Relaxed structures: YHg3

Films of YHg3 were cut with (0001) or (10-10) faces. Each has the bulk's composition, and bare surfaces. The in-plane lattice was held at the bulk's, and all atoms relaxed.

YHg3 (P63/mmc), relaxed in r2SCAN:
{"group": "P6_3/mmc", "cell": {"a": 6.624, "c": 4.922}, "sites": [["Hg", "6h", 0.1649, 0.3298, 0.75], ["Y", "2c", "1/3", "2/3", 0.25]]}

YHg3 (P63/mmc), relaxed in PBEsol:
{"group": "P6_3/mmc", "cell": {"a": 6.532, "c": 4.875}, "sites": [["Hg", "6h", 0.1648, 0.3296, 0.75], ["Y", "2c", "1/3", "2/3", 0.25]]}

The (0001) surface of YHg3 (P63/mmc), 9.7 Å film, relaxed in r2SCAN:
16
Lattice="6.624 0 0 -3.312 5.7365 0 0 0 20.3122" pbc="T T F"
Hg 0 1.786 6.311
Hg -1.765 4.844 6.311
Hg 1.765 4.844 6.311
Y 3.312 1.912 6.574
Y 0 3.824 8.745
Hg 1.649 0.952 8.966
Hg 4.975 0.952 8.966
Hg 3.312 3.832 8.966
Hg 0 1.904 11.347
Hg -1.663 4.784 11.347
Hg 1.663 4.784 11.347
Y 3.312 1.912 11.567
Y 0 3.824 13.738
Hg 1.547 0.893 14.002
Hg 5.077 0.893 14.002
Hg 3.312 3.951 14.002

The (0001) surface of YHg3 (P63/mmc), 9.7 Å film, relaxed in PBEsol:
16
Lattice="6.5316 0 0 -3.2658 5.6566 0 0 0 20.3122" pbc="T T F"
Hg 0 1.763 6.38
Hg -1.739 4.775 6.38
Hg 1.739 4.775 6.38
Y 3.266 1.886 6.584
Y 0 3.771 8.785
Hg 1.628 0.94 8.972
Hg 4.904 0.94 8.972
Hg 3.266 3.777 8.972
Hg 0 1.88 11.34
Hg -1.638 4.717 11.34
Hg 1.638 4.717 11.34
Y 3.266 1.886 11.527
Y 0 3.771 13.728
Hg 1.527 0.882 13.933
Hg 5.005 0.882 13.933
Hg 3.266 3.893 13.933

The (10-10) surface of YHg3 (P63/mmc), 11.3 Å film, relaxed in r2SCAN:
16
Lattice="6.624 0 0 0 4.9222 0 0 0 22.428" pbc="T T F"
Hg 3.312 1.231 6.454
Y 0 1.231 6.898
Hg 1.743 3.692 7.203
Hg 4.881 3.692 7.203
Hg 1.794 1.231 9.418
Hg 4.83 1.231 9.418
Y 0 3.692 10.028
Hg 3.312 3.692 10.307
Hg 0 1.231 12.121
Y 3.312 1.231 12.4
Hg 1.518 3.692 13.01
Hg 5.106 3.692 13.01
Hg 1.569 1.231 15.225
Hg 5.055 1.231 15.225
Y 3.312 3.692 15.53
Hg 0 3.692 15.974

The (10-10) surface of YHg3 (P63/mmc), 11.3 Å film, relaxed in PBEsol:
16
Lattice="6.5316 0 0 0 4.8749 0 0 0 22.428" pbc="T T F"
Hg 3.266 1.219 6.564
Y 0 1.219 6.908
Hg 1.715 3.656 7.313
Hg 4.816 3.656 7.313
Hg 1.758 1.219 9.438
Hg 4.774 1.219 9.438
Y 0 3.656 10.054
Hg 3.266 3.656 10.325
Hg 0 1.219 12.103
Y 3.266 1.219 12.374
Hg 1.508 3.656 12.99
Hg 5.024 3.656 12.99
Hg 1.551 1.219 15.115
Hg 4.981 1.219 15.115
Y 3.266 3.656 15.52
Hg 0 3.656 15.864
